Crystal record: SrCu2Al (R-3m)

This crystal was modelled from BaCu2Al (R-3m) by replacing Ba by Sr.

Method
The geometry is from r2SCAN (our DFT code, 500 eV cutoff) under symmetry constraints. Values from the hybrid HSE06 (our DFT code), PBEsol (our DFT code) and the machine-learned potential PET-MAD-S 1.6 follow a separate relaxation.

Computing times, on virtual CPUs of a shared AMD EPYC server
Method | k-points | One run
r2SCAN (our DFT code) | 10×10×10 | 41 s on 1 CPU
PBEsol (our DFT code) | 10×10×10 | 23 s on 1 CPU
MS0 (VASP) | 10×10×10 | not given
HSE06 (our DFT code) | 8×8×8 | 34 s on 4 CPUs
PET-MAD-S 1.6 | n/a | under 1 s on 1 CPU
One run is the wall time to compute the 4-atom cell from scratch, at fixed geometry with those k-points, plus any analysis of its bands, orbitals and charges, which differs between methods.

HSE06 tends to make a metal's bands too wide and its moments too large, so a GGA is often nearer to measurement. The density of states is a broadened average over interpolated bands, and can be 20% or more from the value at the Fermi level itself.

Structure
{"space_group": "R-3m (No. 166, hexagonal axes)", "abc_angstrom": [4.268, 4.268, 16.086], "angles": [90, 90, 120], "sites": [["Al", "3b", 0, 0, 0.5], ["Cu", "6c", 0, 0, 0.1871], ["Sr", "3a", 0, 0, 0]]}

Properties
Property | Method and value
Formation energy (eV/atom) | r2SCAN gives −0.262, HSE06 gives −0.238, PBEsol gives −0.224, PET-MAD-S 1.6 gives −0.255
Volume per atom (Å³) | r2SCAN gives 21.14, HSE06 gives 21.72, PBEsol gives 20.64, PET-MAD-S 1.6 gives 21.31
Bulk modulus (GPa) | HSE06 gives 52, PBEsol gives 58, PET-MAD-S 1.6 gives 53
Density of states at E_F (states/eV per atom) | r2SCAN gives 0.44, HSE06 gives 0.42, PBEsol gives 0.47
Shear modulus (GPa) | HSE06 gives 27, PBEsol gives 30, PET-MAD-S 1.6 gives 27
Debye temperature from elasticity (K) | HSE06 gives 289, PBEsol gives 300, PET-MAD-S 1.6 gives 287
Highest phonon at Γ (cm⁻¹) | r2SCAN gives 325, HSE06 gives 302, PBEsol gives 330, PET-MAD-S 1.6 gives 322

It has no band gap in r2SCAN. It has none in HSE06 either.

Stability
At 0 K, r2SCAN finds no imaginary vibration at the zone centre.